Relaxed structures: SnBr2

Sheets with different numbers of (0001) layers were taken from layered SnBr2, stacked as in the bulk. Each sheet stands free in vacuum, and its atoms and in-plane lattice relaxed.

SnBr2 (P-3m1), relaxed in r2SCAN+rVV10 (VASP):
{"group": "P-3m1", "cell": {"a": 4.303, "c": 6.326}, "sites": [["Br", "2d", "1/3", "2/3", 0.2648], ["Sn", "1a", 0, 0, 0]]}

SnBr2 (P-3m1), relaxed in rev-vdW-DF2 (Quantum ESPRESSO):
{"group": "P-3m1", "cell": {"a": 4.326, "c": 6.318}, "sites": [["Br", "2d", "1/3", "2/3", 0.2669], ["Sn", "1a", 0, 0, 0]]}

A sheet of SnBr2 (P-3m1), 1 layer, relaxed in r2SCAN+rVV10 (VASP):
3
Lattice="4.2909 0 0 -2.1454 3.716 0 0 0 16.3777" pbc="T T F"
Br 2.145 1.239 6.502
Sn 0 0 8.189
Br 0 2.477 9.876

A sheet of SnBr2 (P-3m1), 1 layer, relaxed in rev-vdW-DF2 (Quantum ESPRESSO):
3
Lattice="4.3038 0 0 -2.1519 3.7272 0 0 0 16.3777" pbc="T T F"
Br 2.152 1.242 6.485
Sn 0 0 8.189
Br 0 2.485 9.893

A sheet of SnBr2 (P-3m1), 2 layers, relaxed in r2SCAN+rVV10 (VASP):
6
Lattice="4.2923 0 0 -2.1462 3.7172 0 0 0 22.6821" pbc="T T F"
Br 2.146 1.239 6.453
Sn 0 0 8.139
Br 0 2.478 9.824
Br 2.146 1.239 12.858
Sn 0 0 14.543
Br 0 2.478 16.229

A sheet of SnBr2 (P-3m1), 2 layers, relaxed in rev-vdW-DF2 (Quantum ESPRESSO):
6
Lattice="4.3089 0 0 -2.1545 3.7316 0 0 0 22.6821" pbc="T T F"
Br 2.154 1.244 6.437
Sn 0 0 8.139
Br 0 2.488 9.839
Br 2.154 1.244 12.843
Sn 0 0 14.543
Br 0 2.488 16.245

A sheet of SnBr2 (P-3m1), 4 layers, relaxed in r2SCAN+rVV10 (VASP):
12
Lattice="4.2961 0 0 -2.148 3.7205 0 0 0 35.2908" pbc="T T F"
Br 2.148 1.24 6.407
Sn 0 0 8.09
Br 0 2.48 9.773
Br 2.148 1.24 12.789
Sn 0 0 14.47
Br 0 2.48 16.151
Br 2.148 1.24 19.14
Sn 0 0 20.82
Br 0 2.48 22.502
Br 2.148 1.24 25.518
Sn 0 0 27.201
Br 0 2.48 28.884

A sheet of SnBr2 (P-3m1), 4 layers, relaxed in rev-vdW-DF2 (Quantum ESPRESSO):
12
Lattice="4.3162 0 0 -2.1581 3.7379 0 0 0 35.2908" pbc="T T F"
Br 2.158 1.246 6.402
Sn 0 0 8.098
Br 0 2.492 9.794
Br 2.158 1.246 12.772
Sn 0 0 14.466
Br 0 2.492 16.161
Br 2.158 1.246 19.13
Sn 0 0 20.824
Br 0 2.492 22.519
Br 2.158 1.246 25.497
Sn 0 0 27.193
Br 0 2.492 28.889
